Computed properties of NdNiPdAl3 (P63/mmc)

NdNiPdAl3 was built from NdNi2Al3 (P6/mmm) by replacing 50% of the Ni by Pd in an ordered pattern. The last PBEsol run on this cell left a stress of 1.2 GPa, so it isn't at rest in the electronic state that this run found.

How was it computed?
The geometry is from PBEsol (VASP, 500 eV cutoff) under symmetry constraints. Values from the machine-learned potential PET-OMat-S follow a separate relaxation.

Computing times, on virtual CPUs of a shared server
Method | k-points | One run
PBEsol (VASP) | 7×7×4 | 4 min on 16 CPUs
PET-OMat-S | n/a | under 1 s on 1 CPU
One run is the wall time to compute the 12-atom cell from scratch, at fixed geometry with those k-points, plus any analysis of its bands, orbitals and charges, which differs between methods.

The density of states is a broadened average over interpolated bands, and can be 20% or more from the value at the Fermi level itself. The orbitals' densities at the program's own Fermi level add up to more than the PBEsol density of states. Two such values in three are over 10% too low, and some by half. PBEsol: Without U the 4f levels lie too near the Fermi level. The spins were started parallel, and another order may lie lower.

What does the calculation predict?
Property | PBEsol | PET-OMat-S
Formation energy (eV/atom) | −0.659 | −0.715
Spin moment per atom (μB) | 0.57 | n/a
Volume per atom (Å³) | 16.90 | 17.52
Bulk modulus (GPa) | n/a | 106
Density of states within 0.4 eV of E_F (states/eV per atom) | 1.71 | n/a

It has no band gap in PBEsol, and the states at the Fermi level are mainly Nd f.

What is known of its stability?
At 0 K, PET-OMat-S finds no imaginary vibration in a supercell of 48 atoms.

Where are the atoms?
Hexagonal, P63/mmc (No. 194), with a = 5.340 Å, c = 8.211 Å
Al 6g (0, 1/2, 0)
Pd 2c (1/3, 2/3, 1/4)
Ni 2d (2/3, 1/3, 1/4)
Nd 2b (0, 0, 1/4)